Relaxed structures: HfZrO4

One point defect at a time was put into HfZrO4: O vacancy (site 4 of 4); Zr vacancy. The perfect cell has 24 atoms. Its lattice was held, and the atoms relaxed.

HfZrO4 (Pc), relaxed in PBE (Quantum ESPRESSO):
{"group": "Pc", "cell": {"a": 5.085, "b": 5.304, "c": 5.114, "beta": 90.3}, "sites": [["Hf", "2a", 0.7318, 0.2823, 0.2391], ["O", "2a", 0.0663, 0.1155, 0.3815], ["O", "2a", 0.4662, 0.4781, 0.4908], ["O", "2a", 0.5383, 0.0216, 0.9874], ["O", "2a", 0.9335, 0.3865, 0.8869], ["Zr", "2a", 0.2639, 0.2188, 0.7401]]}

A neutral O vacancy (site 4 of 4) in HfZrO4 (Pc), 24-atom cell, relaxed in PBE (Quantum ESPRESSO):
23
Lattice="-5.0713 0 5.1007 5.0979 0 5.1271 -5.0846 5.3042 -0.0132" pbc="T T T"
Zr -1.33 1.178 1.199
Hf -3.713 3.808 1.214
O 2.338 0.092 2.482
O -2.364 2.783 2.509
Hf -3.692 1.504 3.764
Hf 1.348 1.467 3.769
Zr -6.42 4.134 3.779
Zr -1.323 4.147 3.822
O -0.351 0.605 4.505
O 0.354 3.243 4.536
O -4.727 3.256 4.535
O -7.831 5.199 5.027
O -2.755 5.2 5.032
O -2.354 2.531 5.065
Zr -1.331 1.148 6.349
Hf -3.682 3.806 6.325
O -4.725 2.011 7.065
O 0.331 2.109 7.108
O -5.366 4.709 7.072
O 2.44 0.12 7.613
O -2.354 2.757 7.618
O -0.315 0.629 9.607
O -2.373 2.528 10.176

A neutral Zr vacancy in HfZrO4 (Pc), 24-atom cell, spin-polarized, relaxed in PBE (Quantum ESPRESSO):
23
Lattice="-5.0713 0 5.1007 5.0979 0 5.1271 -5.0846 5.3042 -0.0132" pbc="T T T"
Hf -3.638 3.832 1.241
Zr -1.376 1.161 1.344
O -5.513 4.6 1.845
O -2.365 2.663 2.539
O -2.895 5.228 2.613
O -0.449 0.709 3.69
Hf 1.491 1.545 3.723
Zr -6.466 4.125 3.828
Zr -1.384 4.201 3.857
Hf -3.65 1.497 3.969
O -4.714 3.331 4.516
O 0.338 3.173 4.566
O -2.345 2.751 5.047
O -7.841 5.186 5.023
O 2.3 0.065 5.128
O -7.376 2.586 5.13
Hf -3.58 3.854 6.347
O -4.621 2.081 6.87
O -5.441 4.307 7.105
O 0.612 2.045 7.192
O 2.261 0.097 7.662
O -2.409 2.85 7.741
O -0.323 0.601 9.656
